Relaxed structures: RuAs2

A uniaxial stress strained RuAs2 along [010]. Positive strain is tensile. The atoms and the rest of the lattice relaxed, so that the only stress is the imposed one.

RuAs2 (Pnnm), relaxed in PBE+SOC (our DFT code):
{"group": "Pnnm", "cell": {"a": 5.482, "b": 6.24, "c": 3.011}, "sites": [["As", "4g", 0.171, 0.3654, 0], ["Ru", "2a", 0, 0, 0]]}

RuAs2 (Pnnm), -1.5% uniaxial strain along [010], relaxed in PBEsol (VASP):
{"group": "Pnnm", "cell": {"a": 5.461, "b": 6.078, "c": 2.968}, "sites": [["As", "4g", 0.1719, 0.3658, 0], ["Ru", "2a", 0, 0, 0]]}

RuAs2 (Pnnm), -1.5% uniaxial strain along [010], relaxed in PBE+SOC (our DFT code):
{"group": "Pnnm", "cell": {"a": 5.51, "b": 6.146, "c": 3.013}, "sites": [["As", "4g", 0.172, 0.3664, 0], ["Ru", "2a", 0, 0, 0]]}

RuAs2 (Pnnm), -1.5% uniaxial strain along [010], relaxed in r2SCAN (our DFT code):
{"group": "Pnnm", "cell": {"a": 5.46, "b": 6.109, "c": 3.003}, "sites": [["As", "4g", 0.1717, 0.3676, 0], ["Ru", "2a", 0, 0, 0]]}

RuAs2 (Pnnm), -1.5% uniaxial strain along [010], relaxed in PBE (CP2K):
{"group": "Pnnm", "cell": {"a": 5.536, "b": 6.165, "c": 3.017}, "sites": [["As", "4g", 0.1718, 0.3658, 0], ["Ru", "2a", 0, 0, 0]]}

RuAs2 (Pnnm), -0.75% uniaxial strain along [010], relaxed in PBEsol (VASP):
{"group": "Pnnm", "cell": {"a": 5.446, "b": 6.125, "c": 2.967}, "sites": [["As", "4g", 0.1713, 0.3652, 0], ["Ru", "2a", 0, 0, 0]]}

RuAs2 (Pnnm), -0.75% uniaxial strain along [010], relaxed in PBE+SOC (our DFT code):
{"group": "Pnnm", "cell": {"a": 5.496, "b": 6.193, "c": 3.012}, "sites": [["As", "4g", 0.1715, 0.3659, 0], ["Ru", "2a", 0, 0, 0]]}

RuAs2 (Pnnm), -0.75% uniaxial strain along [010], relaxed in r2SCAN (our DFT code):
{"group": "Pnnm", "cell": {"a": 5.447, "b": 6.156, "c": 3.002}, "sites": [["As", "4g", 0.1713, 0.3671, 0], ["Ru", "2a", 0, 0, 0]]}

RuAs2 (Pnnm), -0.75% uniaxial strain along [010], relaxed in PBE (CP2K):
{"group": "Pnnm", "cell": {"a": 5.521, "b": 6.212, "c": 3.016}, "sites": [["As", "4g", 0.1713, 0.3653, 0], ["Ru", "2a", 0, 0, 0]]}

RuAs2 (Pnnm), +0.75% uniaxial strain along [010], relaxed in PBEsol (VASP):
{"group": "Pnnm", "cell": {"a": 5.417, "b": 6.217, "c": 2.966}, "sites": [["As", "4g", 0.1703, 0.3643, 0], ["Ru", "2a", 0, 0, 0]]}

RuAs2 (Pnnm), +0.75% uniaxial strain along [010], relaxed in PBE+SOC (our DFT code):
{"group": "Pnnm", "cell": {"a": 5.469, "b": 6.286, "c": 3.011}, "sites": [["As", "4g", 0.1705, 0.365, 0], ["Ru", "2a", 0, 0, 0]]}

RuAs2 (Pnnm), +0.75% uniaxial strain along [010], relaxed in r2SCAN (our DFT code):
{"group": "Pnnm", "cell": {"a": 5.423, "b": 6.249, "c": 3.0}, "sites": [["As", "4g", 0.1704, 0.3664, 0], ["Ru", "2a", 0, 0, 0]]}

RuAs2 (Pnnm), +0.75% uniaxial strain along [010], relaxed in PBE (CP2K):
{"group": "Pnnm", "cell": {"a": 5.495, "b": 6.306, "c": 3.015}, "sites": [["As", "4g", 0.1704, 0.3645, 0], ["Ru", "2a", 0, 0, 0]]}

RuAs2 (Pnnm), +1.5% uniaxial strain along [010], relaxed in PBE+SOC (our DFT code):
{"group": "Pnnm", "cell": {"a": 5.457, "b": 6.333, "c": 3.01}, "sites": [["As", "4g", 0.1701, 0.3647, 0], ["Ru", "2a", 0, 0, 0]]}

RuAs2 (Pnnm), +1.5% uniaxial strain along [010], relaxed in PBE (CP2K):
{"group": "Pnnm", "cell": {"a": 5.482, "b": 6.353, "c": 3.014}, "sites": [["As", "4g", 0.17, 0.3641, 0], ["Ru", "2a", 0, 0, 0]]}

RuAs2 (Pnnm), +1.5% uniaxial strain along [010], other dimensions held, relaxed in PBE+SOC (our DFT code):
{"group": "Pnnm", "cell": {"a": 5.482, "b": 6.333, "c": 3.011}, "sites": [["As", "4g", 0.1705, 0.3649, 0], ["Ru", "2a", 0, 0, 0]]}

RuAs2 (Pnnm), +1.5% uniaxial strain along [010], other dimensions held, relaxed in r2SCAN (our DFT code):
{"group": "Pnnm", "cell": {"a": 5.435, "b": 6.295, "c": 3.001}, "sites": [["As", "4g", 0.1704, 0.3663, 0], ["Ru", "2a", 0, 0, 0]]}

RuAs2 (Pnnm), +1.5% uniaxial strain along [010], other dimensions held, relaxed in PBE (CP2K):
{"group": "Pnnm", "cell": {"a": 5.508, "b": 6.353, "c": 3.015}, "sites": [["As", "4g", 0.1703, 0.3643, 0], ["Ru", "2a", 0, 0, 0]]}
